Crystal record: Ca4Al2N (I41/amd)

The starting structure is a calculated one, made by putting other elements into a structure from the Materials Project or the Crystallography Open Database and relaxing it with the learned potential PET-OMat.

Method
r2SCAN: meta-GGA DFT (our DFT code), gave the structure
HSE06: hybrid DFT (our DFT code), at the r2SCAN geometry
PBEsol: plane-wave DFT (our DFT code), relaxed for itself

Computing times, on virtual CPUs of a shared AMD EPYC server
Method | k-points | One run
r2SCAN (our DFT code) | 6×6×6 | 71 s on 1 CPU
r2SCAN (VASP) | 6×6×6 | not given
PBEsol (our DFT code) | 6×6×6 | 39 s on 1 CPU
r2SCAN+D3(BJ)-ATM (our DFT code) | 6×6×6 | 50 s on 1 CPU
OFR2 (VASP) | 6×6×6 | not given
TM (VASP) | 6×6×6 | not given
HSE06 (our DFT code) | 6×6×6 | 73 s on 12 CPUs
One run is the wall time to compute the 14-atom cell from scratch, at fixed geometry with those k-points, plus any analysis of its bands, orbitals and charges, which differs between methods.

HSE06 tends to make a metal's bands too wide and its moments too large, so a GGA is often nearer to measurement. The density of states is a broadened average over interpolated bands, and can be 20% or more from the value at the Fermi level itself.

Properties
Property | Method and value
Formation energy (eV/atom) | r2SCAN gives −0.578, PBEsol gives −0.529
Volume per atom (Å³) | r2SCAN gives 23.89, PBEsol gives 23.26
Bulk modulus (GPa) | PBEsol gives 49
Density of states within 0.4 eV of E_F (states/eV per atom) | r2SCAN gives 0.34, HSE06 gives 0.26, PBEsol gives 0.38
Shear modulus (GPa) | PBEsol gives 36
Debye temperature from elasticity (K) | PBEsol gives 452

It has no band gap in r2SCAN. It has none in HSE06 either.

Stability
At 0 K, PBEsol finds no imaginary vibration at the zone centre.

Structure
The crystal is tetragonal (I41/amd). Its primitive cell in extended XYZ format, in Å:
14
Lattice="0 -4.8293 0 -4.8293 0 0 2.4147 -2.4147 -14.3436" pbc="T T T"
N 0 -2.415 -7.172
N -2.415 -2.415 0
Al 0 -4.829 -2.72
Al -2.415 -4.829 -4.452
Al -2.415 -4.829 -9.892
Al -2.415 -2.415 -11.624
Ca 0 -4.829 -7.192
Ca 0 -2.415 -14.323
Ca 0 -2.415 -0.02
Ca -2.415 -2.415 -7.151
Ca -2.415 -2.415 -2.349
Ca 0 -2.415 -4.823
Ca 0 -2.415 -9.52
Ca 0 -4.829 -11.995